Relaxed structures: Al2SeS

Sheets with different numbers of (0001) layers were taken from layered Al2SeS, stacked as in the bulk. Indices refer to the conventional cell of the ordered crystal (R3m). Each sheet stands free in vacuum, and its atoms and in-plane lattice relaxed.

A sheet of Al2SeS (R3m), 3 layers, relaxed in PBE+D3(BJ) (GPAW):
12
Lattice="3.6386 0 0 -1.8193 3.1511 0 0 0 33.7967" pbc="T T F"
S 0 2.101 6.496
Al 0 0 7.53
Al 0 0 10.1
Se 0 2.101 11.319
S 0 0 14.491
Al 1.819 1.05 15.52
Al 1.819 1.05 18.088
Se 0 0 19.306
S 1.819 1.05 22.477
Al 0 2.101 23.507
Al 0 2.101 26.077
Se 1.819 1.05 27.299
